Relaxed structures: NbPd4

Films of NbPd4 with (100) faces were cut to different thicknesses. Each has the bulk's composition, and bare surfaces. Indices refer to the conventional cell of the ordered crystal (I4/m). On the cubic axes of the simpler crystal in which Nb and Pd aren't told apart, (100) is of the type {310}. The in-plane lattice was held at the bulk's, and all atoms relaxed.

NbPd4 (I4/m), relaxed in PBEsol:
{"group": "I4/m", "cell": {"a": 6.235, "c": 3.838}, "sites": [["Nb", "2a", 0, 0, 0], ["Pd", "8h", 0.1001, 0.7029, 0.5]]}

NbPd4 (I4/m), relaxed in r2SCAN+rVV10:
{"group": "I4/m", "cell": {"a": 6.267, "c": 3.837}, "sites": [["Nb", "2a", 0, 0, 0], ["Pd", "8h", 0.1, 0.7031, 0.5]]}

The (100) surface of NbPd4 (I4/m), 6.2 Å film, relaxed in r2SCAN:
10
Lattice="6.2954 0 0 0 3.8478 0 0 0 18.6496" pbc="T T F"
Pd 5.476 1.924 6.586
Pd 1.356 0 7.169
Nb 3.178 1.924 7.836
Pd 5.012 0 8.359
Pd 0.627 1.924 9.048
Pd 2.521 0 9.601
Pd 4.431 1.924 10.29
Nb 6.265 0 10.813
Pd 1.792 1.924 11.481
Pd 3.967 0 12.063

The (100) surface of NbPd4 (I4/m), 6.2 Å film, relaxed in PBEsol:
10
Lattice="6.2347 0 0 0 3.8382 0 0 0 18.6496" pbc="T T F"
Pd 5.474 1.919 6.624
Pd 1.328 0 7.194
Nb 3.145 1.919 7.838
Pd 4.964 0 8.367
Pd 0.622 1.919 9.055
Pd 2.496 0 9.595
Pd 4.388 1.919 10.282
Nb 6.207 0 10.812
Pd 1.789 1.919 11.456
Pd 3.878 0 12.025

The (100) surface of NbPd4 (I4/m), 6.2 Å film, relaxed in r2SCAN+rVV10:
10
Lattice="6.2671 0 0 0 3.8371 0 0 0 18.6496" pbc="T T F"
Pd 5.471 1.919 6.594
Pd 1.347 0 7.172
Nb 3.163 1.919 7.83
Pd 4.993 0 8.363
Pd 0.624 1.919 9.05
Pd 2.509 0 9.599
Pd 4.408 1.919 10.286
Nb 6.238 0 10.819
Pd 1.787 1.919 11.477
Pd 3.929 0 12.055

The (100) surface of NbPd4 (I4/m), 9.4 Å film, relaxed in r2SCAN:
15
Lattice="6.2954 0 0 0 3.8478 0 0 0 21.7679" pbc="T T F"
Pd 5.507 1.924 6.578
Pd 1.375 0 7.147
Nb 3.182 1.924 7.851
Pd 5.027 0 8.337
Pd 0.643 1.924 9.02
Pd 2.536 0 9.586
Pd 4.444 1.924 10.249
Nb 0 0 10.884
Pd 1.852 1.924 11.518
Pd 3.759 0 12.182
Pd 5.653 1.924 12.748
Pd 1.268 0 13.431
Nb 3.114 1.924 13.917
Pd 4.921 0 14.621
Pd 0.789 1.924 15.19

The (100) surface of NbPd4 (I4/m), 9.4 Å film, relaxed in PBEsol:
15
Lattice="6.2347 0 0 0 3.8382 0 0 0 21.7679" pbc="T T F"
Pd 5.499 1.919 6.628
Pd 1.342 0 7.193
Nb 3.148 1.919 7.867
Pd 4.979 0 8.358
Pd 0.637 1.919 9.042
Pd 2.509 0 9.599
Pd 4.393 1.919 10.251
Nb 0 0 10.884
Pd 1.842 1.919 11.517
Pd 3.726 0 12.169
Pd 5.598 1.919 12.726
Pd 1.255 0 13.41
Nb 3.087 1.919 13.901
Pd 4.893 0 14.575
Pd 0.736 1.919 15.14

The (100) surface of NbPd4 (I4/m), 9.4 Å film, relaxed in r2SCAN+rVV10:
15
Lattice="6.2671 0 0 0 3.8371 0 0 0 21.7679" pbc="T T F"
Pd 5.498 1.919 6.59
Pd 1.365 0 7.158
Nb 3.167 1.919 7.852
Pd 5.007 0 8.346
Pd 0.64 1.919 9.027
Pd 2.524 0 9.592
Pd 4.42 1.919 10.252
Nb 0 0 10.884
Pd 1.847 1.919 11.516
Pd 3.743 0 12.176
Pd 5.627 1.919 12.741
Pd 1.26 0 13.422
Nb 3.1 1.919 13.916
Pd 4.902 0 14.61
Pd 0.769 1.919 15.178

The (100) surface of NbPd4 (I4/m), 12.5 Å film, relaxed in r2SCAN:
20
Lattice="6.2954 0 0 0 3.8478 0 0 0 24.8862" pbc="T T F"
Pd 5.501 1.924 6.558
Pd 1.376 0 7.13
Nb 3.185 1.924 7.841
Pd 5.028 0 8.316
Pd 0.643 1.924 8.999
Pd 2.535 0 9.57
Pd 4.438 1.924 10.226
Nb 0.002 0 10.901
Pd 1.861 1.924 11.495
Pd 3.783 0 12.155
Pd 5.66 1.924 12.731
Pd 1.287 0 13.391
Nb 3.146 1.924 13.985
Pd 5.006 0 14.661
Pd 0.612 1.924 15.316
Pd 2.505 0 15.887
Pd 4.415 1.924 16.57
Nb 6.258 0 17.045
Pd 1.772 1.924 17.756
Pd 3.942 0 18.328

The (100) surface of NbPd4 (I4/m), 12.5 Å film, relaxed in PBEsol:
20
Lattice="6.2347 0 0 0 3.8382 0 0 0 24.8862" pbc="T T F"
Pd 5.495 1.919 6.624
Pd 1.343 0 7.19
Nb 3.151 1.919 7.869
Pd 4.98 0 8.353
Pd 0.638 1.919 9.035
Pd 2.511 0 9.6
Pd 4.391 1.919 10.244
Nb 0.001 0 10.912
Pd 1.849 1.919 11.508
Pd 3.748 0 12.155
Pd 5.604 1.919 12.731
Pd 1.268 0 13.378
Nb 3.116 1.919 13.974
Pd 4.961 0 14.642
Pd 0.607 1.919 15.287
Pd 2.479 0 15.851
Pd 4.372 1.919 16.534
Nb 6.201 0 17.017
Pd 1.775 1.919 17.696
Pd 3.857 0 18.263

The (100) surface of NbPd4 (I4/m), 12.5 Å film, relaxed in r2SCAN+rVV10:
20
Lattice="6.2671 0 0 0 3.8371 0 0 0 24.8862" pbc="T T F"
Pd 5.494 1.919 6.577
Pd 1.366 0 7.148
Nb 3.17 1.919 7.847
Pd 5.008 0 8.332
Pd 0.64 1.919 9.013
Pd 2.525 0 9.583
Pd 4.416 1.919 10.235
Nb 0.002 0 10.904
Pd 1.856 1.919 11.5
Pd 3.766 0 12.154
Pd 5.635 1.919 12.733
Pd 1.277 0 13.386
Nb 3.132 1.919 13.982
Pd 4.985 0 14.651
Pd 0.609 1.919 15.303
Pd 2.494 0 15.873
Pd 4.392 1.919 16.554
Nb 6.23 0 17.039
Pd 1.768 1.919 17.738
Pd 3.907 0 18.309

The (100) surface of NbPd4 (I4/m), 15.6 Å film, relaxed in r2SCAN:
25
Lattice="6.2954 0 0 0 3.8478 0 0 0 28.0044" pbc="T T F"
Pd 5.508 1.924 6.546
Pd 1.375 0 7.114
Nb 3.185 1.924 7.822
Pd 5.027 0 8.303
Pd 0.645 1.924 8.985
Pd 2.537 0 9.552
Pd 4.438 1.924 10.212
Nb 0.006 0 10.882
Pd 1.86 1.924 11.474
Pd 3.78 0 12.141
Pd 5.661 1.924 12.724
Pd 1.279 0 13.361
Nb 3.148 1.924 14.002
Pd 5.017 0 14.643
Pd 0.634 1.924 15.281
Pd 2.515 0 15.863
Pd 4.436 1.924 16.531
Nb 6.29 0 17.122
Pd 1.858 1.924 17.793
Pd 3.758 0 18.452
Pd 5.651 1.924 19.019
Pd 1.269 0 19.701
Nb 3.11 1.924 20.182
Pd 4.92 0 20.89
Pd 0.788 1.924 21.459

The (100) surface of NbPd4 (I4/m), 15.6 Å film, relaxed in PBEsol:
25
Lattice="6.2347 0 0 0 3.8382 0 0 0 28.0044" pbc="T T F"
Pd 5.502 1.919 6.626
Pd 1.344 0 7.19
Nb 3.153 1.919 7.867
Pd 4.98 0 8.354
Pd 0.641 1.919 9.036
Pd 2.514 0 9.597
Pd 4.392 1.919 10.246
Nb 0.005 0 10.908
Pd 1.849 1.919 11.502
Pd 3.747 0 12.156
Pd 5.608 1.919 12.738
Pd 1.264 0 13.368
Nb 3.117 1.919 14.002
Pd 4.971 0 14.636
Pd 0.627 1.919 15.266
Pd 2.488 0 15.849
Pd 4.386 1.919 16.503
Nb 6.229 0 17.096
Pd 1.842 1.919 17.759
Pd 3.721 0 18.407
Pd 5.593 1.919 18.968
Pd 1.254 0 19.65
Nb 3.082 1.919 20.138
Pd 4.89 0 20.814
Pd 0.733 1.919 21.378

The (100) surface of NbPd4 (I4/m), 15.6 Å film, relaxed in r2SCAN+rVV10:
25
Lattice="6.2671 0 0 0 3.8371 0 0 0 28.0044" pbc="T T F"
Pd 5.496 1.919 6.572
Pd 1.364 0 7.14
Nb 3.169 1.919 7.837
Pd 5.006 0 8.326
Pd 0.641 1.919 9.006
Pd 2.525 0 9.573
Pd 4.414 1.919 10.228
Nb 0.004 0 10.893
Pd 1.855 1.919 11.485
Pd 3.762 0 12.147
Pd 5.636 1.919 12.731
Pd 1.27 0 13.366
Nb 3.134 1.919 14.002
Pd 4.997 0 14.639
Pd 0.631 1.919 15.273
Pd 2.505 0 15.858
Pd 4.413 1.919 16.519
Nb 6.263 0 17.111
Pd 1.853 1.919 17.776
Pd 3.742 0 18.431
Pd 5.627 1.919 18.999
Pd 1.261 0 19.678
Nb 3.098 1.919 20.168
Pd 4.903 0 20.865
Pd 0.771 1.919 21.433
